Hexagonal Sr2Ag5Cd5 from first principles

This crystal was derived from Sr2Pd5Cd5 (P-6m2; itself made from SrAg5 by substitution) by replacing Pd by Pt, then replacing Pt by Ag.

Structure relaxed by PBE in the program Quantum ESPRESSO. Relaxed separately: the machine-learned potential SevenNet-l3i5.

Computing times, on virtual CPUs of a shared server
Method | k-points | One run
PBE (Quantum ESPRESSO) | 7×7×4 | 3.9 min on 8 CPUs
r2SCAN (GPAW) | 7×7×4 | not given
SevenNet-l3i5 | n/a | under 1 s on 1 CPU
One run is the wall time to compute the 12-atom cell from scratch, at fixed geometry with those k-points, plus any analysis of its bands, orbitals and charges, which differs between methods.

The density of states is a broadened average over interpolated bands, and can be 20% or more from the value at the Fermi level itself.

The crystal is hexagonal (P-6m2). Its primitive cell in extended XYZ format, in Å:
12
Lattice="2.9675 -5.1398 0 2.9675 5.1398 0 0 0 9.4408" pbc="T T T"
Sr 0 0 7.179
Sr 0 0 2.262
Ag 4.429 2.557 0
Ag 2.967 0.025 0
Ag 1.506 2.557 0
Ag 2.967 1.713 7.113
Ag 2.967 1.713 2.327
Cd 2.967 -1.713 7.158
Cd 2.967 -1.713 2.283
Cd 4.438 2.562 4.72
Cd 2.967 0.015 4.72
Cd 1.497 2.562 4.72

Formation energy (eV/atom): PBE gives −0.215, SevenNet-l3i5 gives −0.226
Volume per atom (Å³): PBE gives 24.00, SevenNet-l3i5 gives 24.26
Bulk modulus (GPa): SevenNet-l3i5 gives 51
Density of states within 0.4 eV of E_F (states/eV per atom): PBE gives 0.49

It has no band gap in PBE. With 9×9×5 k-points in place of 7×7×4, PBE gives a density of states within 0.4 eV of E_F of 0.43 states/eV per atom.

At 0 K, SevenNet-l3i5 finds no imaginary vibration in a supercell of 48 atoms.